Relaxed structures: NaY2AgSe4

A uniaxial stress strained NaY2AgSe4 along [010]. Positive strain is tensile. Indices refer to the conventional cell of the ordered crystal (P2/m). On the hexagonal axes of the simpler crystal in which Na and Ag aren't told apart, [010] is of the type <11-20>. The atoms and the rest of the lattice relaxed, so that the only stress is the imposed one.

NaY2AgSe4 (P2/m), relaxed in HSE06 (our DFT code):
{"group": "P2/m", "cell": {"a": 7.14, "b": 4.128, "c": 7.181, "beta": 109.68}, "sites": [["Ag", "1e", 0.5, 0.5, 0], ["Na", "1a", 0, 0, 0], ["Se", "2m", 0.2483, 0, 0.7377], ["Se", "2n", 0.2551, 0.5, 0.2656], ["Y", "1f", 0, 0.5, 0.5], ["Y", "1g", 0.5, 0, 0.5]]}

NaY2AgSe4 (P2/m), relaxed in r2SCAN0 (VASP):
{"group": "P2/m", "cell": {"a": 7.123, "b": 4.118, "c": 7.131, "beta": 109.58}, "sites": [["Ag", "1e", 0.5, 0.5, 0], ["Na", "1a", 0, 0, 0], ["Se", "2m", 0.2476, 0, 0.7384], ["Se", "2n", 0.2551, 0.5, 0.2642], ["Y", "1f", 0, 0.5, 0.5], ["Y", "1g", 0.5, 0, 0.5]]}

NaY2AgSe4 (P2/m), -1% uniaxial strain along [010], relaxed in HSE06 (our DFT code):
{"group": "P2/m", "cell": {"a": 7.156, "b": 4.087, "c": 7.204, "beta": 109.59}, "sites": [["Ag", "1e", 0.5, 0.5, 0], ["Na", "1a", 0, 0, 0], ["Se", "2m", 0.2489, 0, 0.738], ["Se", "2n", 0.2544, 0.5, 0.2656], ["Y", "1f", 0, 0.5, 0.5], ["Y", "1g", 0.5, 0, 0.5]]}

NaY2AgSe4 (P2/m), -1% uniaxial strain along [010], relaxed in PBEsol (our DFT code):
{"group": "P2/m", "cell": {"a": 7.05, "b": 4.049, "c": 7.081, "beta": 110.01}, "sites": [["Ag", "1f", 0, 0.5, 0.5], ["Na", "1a", 0, 0, 0], ["Se", "2m", 0.2554, 0, 0.7469], ["Se", "2n", 0.2617, 0.5, 0.2534], ["Y", "1e", 0.5, 0.5, 0], ["Y", "1g", 0.5, 0, 0.5]]}

NaY2AgSe4 (P2/m), -1% uniaxial strain along [010], relaxed in r2SCAN (our DFT code):
{"group": "P2/m", "cell": {"a": 7.163, "b": 4.09, "c": 7.166, "beta": 109.71}, "sites": [["Ag", "1e", 0.5, 0.5, 0], ["Na", "1a", 0, 0, 0], ["Se", "2m", 0.2497, 0, 0.7403], ["Se", "2n", 0.2539, 0.5, 0.2637], ["Y", "1f", 0, 0.5, 0.5], ["Y", "1g", 0.5, 0, 0.5]]}

NaY2AgSe4 (P2/m), -1% uniaxial strain along [010], relaxed in r2SCAN0 (VASP):
{"group": "P2/m", "cell": {"a": 7.138, "b": 4.077, "c": 7.153, "beta": 109.47}, "sites": [["Ag", "1e", 0.5, 0.5, 0], ["Na", "1a", 0, 0, 0], ["Se", "2m", 0.2481, 0, 0.7386], ["Se", "2n", 0.2545, 0.5, 0.2642], ["Y", "1f", 0, 0.5, 0.5], ["Y", "1g", 0.5, 0, 0.5]]}

NaY2AgSe4 (P2/m), -2% uniaxial strain along [010], relaxed in HSE06 (our DFT code):
{"group": "P2/m", "cell": {"a": 7.172, "b": 4.045, "c": 7.226, "beta": 109.45}, "sites": [["Ag", "1e", 0.5, 0.5, 0], ["Na", "1a", 0, 0, 0], ["Se", "2m", 0.2494, 0, 0.7383], ["Se", "2n", 0.2539, 0.5, 0.2657], ["Y", "1f", 0, 0.5, 0.5], ["Y", "1g", 0.5, 0, 0.5]]}

NaY2AgSe4 (P2/m), -2% uniaxial strain along [010], relaxed in PBEsol (our DFT code):
{"group": "P2/m", "cell": {"a": 7.07, "b": 4.008, "c": 7.096, "beta": 109.78}, "sites": [["Ag", "1f", 0, 0.5, 0.5], ["Na", "1a", 0, 0, 0], ["Se", "2m", 0.2553, 0, 0.7468], ["Se", "2n", 0.2616, 0.5, 0.2531], ["Y", "1e", 0.5, 0.5, 0], ["Y", "1g", 0.5, 0, 0.5]]}

NaY2AgSe4 (P2/m), -2% uniaxial strain along [010], relaxed in r2SCAN (our DFT code):
{"group": "P2/m", "cell": {"a": 7.179, "b": 4.049, "c": 7.187, "beta": 109.55}, "sites": [["Ag", "1e", 0.5, 0.5, 0], ["Na", "1a", 0, 0, 0], ["Se", "2m", 0.2501, 0, 0.7405], ["Se", "2n", 0.2535, 0.5, 0.2637], ["Y", "1f", 0, 0.5, 0.5], ["Y", "1g", 0.5, 0, 0.5]]}

NaY2AgSe4 (P2/m), -2% uniaxial strain along [010], relaxed in r2SCAN0 (VASP):
{"group": "P2/m", "cell": {"a": 7.154, "b": 4.036, "c": 7.174, "beta": 109.34}, "sites": [["Ag", "1e", 0.5, 0.5, 0], ["Na", "1a", 0, 0, 0], ["Se", "2m", 0.2486, 0, 0.7388], ["Se", "2n", 0.254, 0.5, 0.2642], ["Y", "1f", 0, 0.5, 0.5], ["Y", "1g", 0.5, 0, 0.5]]}

NaY2AgSe4 (P2/m), -3% uniaxial strain along [010], relaxed in HSE06 (our DFT code):
{"group": "P2/m", "cell": {"a": 7.187, "b": 4.004, "c": 7.246, "beta": 109.28}, "sites": [["Ag", "1e", 0.5, 0.5, 0], ["Na", "1a", 0, 0, 0], ["Se", "2m", 0.2497, 0, 0.7384], ["Se", "2n", 0.2535, 0.5, 0.2656], ["Y", "1f", 0, 0.5, 0.5], ["Y", "1g", 0.5, 0, 0.5]]}

NaY2AgSe4 (P2/m), -3% uniaxial strain along [010], relaxed in PBEsol (our DFT code):
{"group": "P2/m", "cell": {"a": 7.09, "b": 3.967, "c": 7.11, "beta": 109.48}, "sites": [["Ag", "1f", 0, 0.5, 0.5], ["Na", "1a", 0, 0, 0], ["Se", "2m", 0.2554, 0, 0.7469], ["Se", "2n", 0.2615, 0.5, 0.2531], ["Y", "1e", 0.5, 0.5, 0], ["Y", "1g", 0.5, 0, 0.5]]}

NaY2AgSe4 (P2/m), -3% uniaxial strain along [010], relaxed in r2SCAN (our DFT code):
{"group": "P2/m", "cell": {"a": 7.194, "b": 4.008, "c": 7.207, "beta": 109.36}, "sites": [["Ag", "1e", 0.5, 0.5, 0], ["Na", "1a", 0, 0, 0], ["Se", "2m", 0.2504, 0, 0.7406], ["Se", "2n", 0.2531, 0.5, 0.2637], ["Y", "1f", 0, 0.5, 0.5], ["Y", "1g", 0.5, 0, 0.5]]}

NaY2AgSe4 (P2/m), -3% uniaxial strain along [010], relaxed in r2SCAN0 (VASP):
{"group": "P2/m", "cell": {"a": 7.168, "b": 3.994, "c": 7.194, "beta": 109.18}, "sites": [["Ag", "1e", 0.5, 0.5, 0], ["Na", "1a", 0, 0, 0], ["Se", "2m", 0.2489, 0, 0.739], ["Se", "2n", 0.2536, 0.5, 0.2642], ["Y", "1f", 0, 0.5, 0.5], ["Y", "1g", 0.5, 0, 0.5]]}

NaY2AgSe4 (P2/m), -3% uniaxial strain along [010], other dimensions held, relaxed in HSE06 (our DFT code):
{"group": "P2/m", "cell": {"a": 7.141, "b": 4.004, "c": 7.182, "beta": 109.7}, "sites": [["Ag", "1e", 0.5, 0.5, 0], ["Na", "1a", 0, 0, 0], ["Se", "2m", 0.2509, 0, 0.7404], ["Se", "2n", 0.252, 0.5, 0.2638], ["Y", "1f", 0, 0.5, 0.5], ["Y", "1g", 0.5, 0, 0.5]]}

NaY2AgSe4 (P2/m), -3% uniaxial strain along [010], other dimensions held, relaxed in PBEsol (our DFT code):
{"group": "P2/m", "cell": {"a": 7.028, "b": 3.967, "c": 7.066, "beta": 110.21}, "sites": [["Ag", "1f", 0, 0.5, 0.5], ["Na", "1a", 0, 0, 0], ["Se", "2m", 0.2531, 0, 0.745], ["Se", "2n", 0.2599, 0.5, 0.2507], ["Y", "1e", 0.5, 0.5, 0], ["Y", "1g", 0.5, 0, 0.5]]}

NaY2AgSe4 (P2/m), -3% uniaxial strain along [010], other dimensions held, relaxed in r2SCAN (our DFT code):
{"group": "P2/m", "cell": {"a": 7.144, "b": 4.008, "c": 7.148, "beta": 109.84}, "sites": [["Ag", "1f", 0, 0.5, 0.5], ["Na", "1a", 0, 0, 0], ["Se", "2m", 0.2574, 0, 0.7484], ["Se", "2n", 0.262, 0.5, 0.2515], ["Y", "1e", 0.5, 0.5, 0], ["Y", "1g", 0.5, 0, 0.5]]}

NaY2AgSe4 (P2/m), -3% uniaxial strain along [010], other dimensions held, relaxed in r2SCAN0 (VASP):
{"group": "P2/m", "cell": {"a": 7.122, "b": 3.994, "c": 7.132, "beta": 109.58}, "sites": [["Ag", "1e", 0.5, 0.5, 0], ["Na", "1a", 0, 0, 0], ["Se", "2m", 0.25, 0, 0.741], ["Se", "2n", 0.2521, 0.5, 0.2624], ["Y", "1f", 0, 0.5, 0.5], ["Y", "1g", 0.5, 0, 0.5]]}
